Relaxed structures: ScGe2SbTe5

Biaxial strain was applied to ScGe2SbTe5 in the (0001) plane. Positive strain is tensile. Indices refer to the conventional cell of the ordered crystal (P3m1). The atoms and the rest of the lattice relaxed, so that the only stress is the imposed one.

ScGe2SbTe5 (P3m1), -2% biaxial strain in the (0001) plane, relaxed in r2SCAN+rVV10 (VASP):
{"group": "P3m1", "cell": {"a": 4.12, "c": 17.35}, "sites": [["Ge", "1b", "1/3", "2/3", 0.1019], ["Ge", "1c", "2/3", "1/3", 0.9], ["Sb", "1a", 0, 0, 0.3209], ["Sc", "1a", 0, 0, 0.6846], ["Te", "1a", 0, 0, 0.9938], ["Te", "1b", "1/3", "2/3", 0.4203], ["Te", "1b", "1/3", "2/3", 0.7907], ["Te", "1c", "2/3", "1/3", 0.1946], ["Te", "1c", "2/3", "1/3", 0.5932]]}

ScGe2SbTe5 (P3m1), -1% biaxial strain in the (0001) plane, relaxed in r2SCAN+rVV10 (VASP):
{"group": "P3m1", "cell": {"a": 4.162, "c": 17.22}, "sites": [["Ge", "1b", "1/3", "2/3", 0.1021], ["Ge", "1c", "2/3", "1/3", 0.9002], ["Sb", "1a", 0, 0, 0.3206], ["Sc", "1a", 0, 0, 0.6846], ["Te", "1a", 0, 0, 0.9938], ["Te", "1b", "1/3", "2/3", 0.4198], ["Te", "1b", "1/3", "2/3", 0.7906], ["Te", "1c", "2/3", "1/3", 0.1947], ["Te", "1c", "2/3", "1/3", 0.5937]]}

ScGe2SbTe5 (P3m1), +1% biaxial strain in the (0001) plane, relaxed in r2SCAN+rVV10 (VASP):
{"group": "P3m1", "cell": {"a": 4.246, "c": 16.957}, "sites": [["Ge", "1b", "1/3", "2/3", 0.1024], ["Ge", "1c", "2/3", "1/3", 0.9006], ["Sb", "1a", 0, 0, 0.3204], ["Sc", "1a", 0, 0, 0.6844], ["Te", "1a", 0, 0, 0.9938], ["Te", "1b", "1/3", "2/3", 0.4189], ["Te", "1b", "1/3", "2/3", 0.7903], ["Te", "1c", "2/3", "1/3", 0.1948], ["Te", "1c", "2/3", "1/3", 0.5946]]}

ScGe2SbTe5 (P3m1), +2% biaxial strain in the (0001) plane, relaxed in r2SCAN+rVV10 (VASP):
{"group": "P3m1", "cell": {"a": 4.289, "c": 16.82}, "sites": [["Ge", "1b", "1/3", "2/3", 0.1026], ["Ge", "1c", "2/3", "1/3", 0.9008], ["Sb", "1a", 0, 0, 0.3205], ["Sc", "1a", 0, 0, 0.6841], ["Te", "1a", 0, 0, 0.9937], ["Te", "1b", "1/3", "2/3", 0.4187], ["Te", "1b", "1/3", "2/3", 0.7899], ["Te", "1c", "2/3", "1/3", 0.1948], ["Te", "1c", "2/3", "1/3", 0.5949]]}

ScGe2SbTe5 (P3m1), +2% biaxial strain in the (0001) plane, other dimensions held, relaxed in r2SCAN+rVV10 (VASP):
{"group": "P3m1", "cell": {"a": 4.289, "c": 17.088}, "sites": [["Ge", "1b", "1/3", "2/3", 0.1017], ["Ge", "1c", "2/3", "1/3", 0.9012], ["Sb", "1a", 0, 0, 0.318], ["Sc", "1a", 0, 0, 0.6861], ["Te", "1a", 0, 0, 0.994], ["Te", "1b", "1/3", "2/3", 0.4153], ["Te", "1b", "1/3", "2/3", 0.7918], ["Te", "1c", "2/3", "1/3", 0.1937], ["Te", "1c", "2/3", "1/3", 0.5982]]}
